Relaxed structures: Ir2GaPb

Films of Ir2GaPb with (11-20) faces were cut to different thicknesses. Each has the bulk's composition, and bare surfaces. The in-plane lattice was held at the bulk's, and all atoms relaxed.

Ir2GaPb (P-6m2), relaxed in PBE (VASP):
{"group": "P-6m2", "cell": {"a": 3.934, "c": 5.763}, "sites": [["Ga", "1b", 0, 0, 0.5], ["Ir", "2h", "1/3", "2/3", 0.2755], ["Pb", "1e", "2/3", "1/3", 0]]}

The (11-20) surface of Ir2GaPb (P-6m2), 3.9 Å film, relaxed in PBE (VASP):
8
Lattice="6.8135 0 0 0 5.7629 0 0 0 14.9645" pbc="T T F"
Pb 3.971 0 5.625
Ga 0.569 2.881 6.771
Ir 2.272 1.293 7.484
Ir 5.679 1.293 7.48
Ir 2.272 4.47 7.484
Ir 5.679 4.47 7.48
Ga 3.976 2.881 8.194
Pb 0.565 0 9.339

The (11-20) surface of Ir2GaPb (P-6m2), 5.9 Å film, relaxed in PBE (VASP):
12
Lattice="6.8135 0 0 0 5.7629 0 0 0 16.929" pbc="T T F"
Pb 3.411 0 6.268
Ir 5.676 1.568 6.489
Ir 5.676 4.195 6.489
Ga 0.95 2.881 6.969
Pb 6.782 0 8.465
Ir 2.422 1.463 8.465
Ga 4.642 2.881 8.465
Ir 2.422 4.3 8.465
Ga 0.95 2.881 9.96
Ir 5.676 1.568 10.44
Ir 5.676 4.195 10.44
Pb 3.411 0 10.661

The (11-20) surface of Ir2GaPb (P-6m2), 7.9 Å film, relaxed in PBE (VASP):
16
Lattice="6.8135 0 0 0 5.7629 0 0 0 18.8935" pbc="T T F"
Ir 5.682 1.563 6.374
Ir 5.682 4.2 6.374
Pb 3.471 0 6.616
Ga 0.847 2.881 7.098
Pb 0.032 0 8.278
Ga 4.591 2.881 8.269
Ir 2.339 1.546 8.576
Ir 2.339 4.217 8.576
Ir 5.746 1.546 10.317
Ir 5.746 4.217 10.317
Pb 3.439 0 10.616
Ga 1.184 2.881 10.624
Ga 4.253 2.881 11.796
Pb 0.064 0 12.278
Ir 2.275 1.563 12.52
Ir 2.275 4.2 12.52
